Relaxed structures: Sr2HfNbO6

In Sr2HfNbO6, every Sr atom was replaced by Ca, Ba or Pb. Each began in the structure of Sr2HfNbO6, and the atoms and the lattice relaxed within its symmetry.

Ca2HfNbO6 (P4/mmm), unstable to distortion according to a learned potential, relaxed in PBE (SIESTA):
{"group": "P4/mmm", "cell": {"a": 4.067, "c": 8.145}, "sites": [["Ca", "2h", 0.5, 0.5, 0.2531], ["Hf", "1a", 0, 0, 0], ["Nb", "1b", 0, 0, 0.5], ["O", "2e", 0, 0.5, 0.5], ["O", "2f", 0, 0.5, 0], ["O", "2g", 0, 0, 0.2533]]}

Ba2HfNbO6 (P4/mmm), relaxed in PBEsol (VASP):
{"group": "P4/mmm", "cell": {"a": 4.108, "c": 8.227}, "sites": [["Ba", "2h", 0.5, 0.5, 0.2522], ["Hf", "1a", 0, 0, 0], ["Nb", "1b", 0, 0, 0.5], ["O", "2e", 0, 0.5, 0.5], ["O", "2f", 0, 0.5, 0], ["O", "2g", 0, 0, 0.2535]]}

Ba2HfNbO6 (P4/mmm), relaxed in PBE (SIESTA):
{"group": "P4/mmm", "cell": {"a": 4.166, "c": 8.347}, "sites": [["Ba", "2h", 0.5, 0.5, 0.2529], ["Hf", "1a", 0, 0, 0], ["Nb", "1b", 0, 0, 0.5], ["O", "2e", 0, 0.5, 0.5], ["O", "2f", 0, 0.5, 0], ["O", "2g", 0, 0, 0.2535]]}

Pb2HfNbO6 (P4/mmm), unstable to distortion according to a learned potential, relaxed in PBE (SIESTA):
{"group": "P4/mmm", "cell": {"a": 4.129, "c": 8.258}, "sites": [["Hf", "1a", 0, 0, 0], ["Nb", "1b", 0, 0, 0.5], ["O", "2e", 0, 0.5, 0.5], ["O", "2f", 0, 0.5, 0], ["O", "2g", 0, 0, 0.2544], ["Pb", "2h", 0.5, 0.5, 0.2498]]}

Ca2HfNbO6 (P4/mmm), held on the lattice of Sr2HfNbO6, relaxed in PBEsol (VASP):
{"group": "P4/mmm", "cell": {"a": 4.056, "c": 8.123}, "sites": [["Ca", "2h", 0.5, 0.5, 0.2524], ["Hf", "1a", 0, 0, 0], ["Nb", "1b", 0, 0, 0.5], ["O", "2e", 0, 0.5, 0.5], ["O", "2f", 0, 0.5, 0], ["O", "2g", 0, 0, 0.2533]]}

Ca2HfNbO6 (P4/mmm), held on the lattice of Sr2HfNbO6, relaxed in PBE (SIESTA):
{"group": "P4/mmm", "cell": {"a": 4.105, "c": 8.223}, "sites": [["Ca", "2h", 0.5, 0.5, 0.2537], ["Hf", "1a", 0, 0, 0], ["Nb", "1b", 0, 0, 0.5], ["O", "2e", 0, 0.5, 0.5], ["O", "2f", 0, 0.5, 0], ["O", "2g", 0, 0, 0.2534]]}
